Relaxed structures: TiHfCN

In TiHfCN, one C atom in 7 was replaced by B or P. All runs used one cell of 28 atoms, in which the atoms and the lattice relaxed.

B substituting for C in TiHfCN (R3m), 1 in 7, relaxed in PBEsol (VASP):
{"group": "R3", "cell": {"a": 8.285, "c": 15.297}, "sites": [["B", "3a", 0, 0, 0.7443], ["C", "9b", 0.0471, 0.2371, 0.4126], ["C", "9b", 0.1429, 0.7134, 0.7458], ["Hf", "3a", 0, 0, 0.4999], ["Hf", "9b", 0.0473, 0.2379, 0.1663], ["Hf", "9b", 0.141, 0.7147, 0.501], ["N", "3a", 0, 0, 0.2529], ["N", "9b", 0.0485, 0.2389, 0.92], ["N", "9b", 0.1433, 0.7156, 0.2528], ["Ti", "3a", 0, 0, 0.0017], ["Ti", "9b", 0.0481, 0.2415, 0.6668], ["Ti", "9b", 0.1439, 0.7148, 0.0016]]}
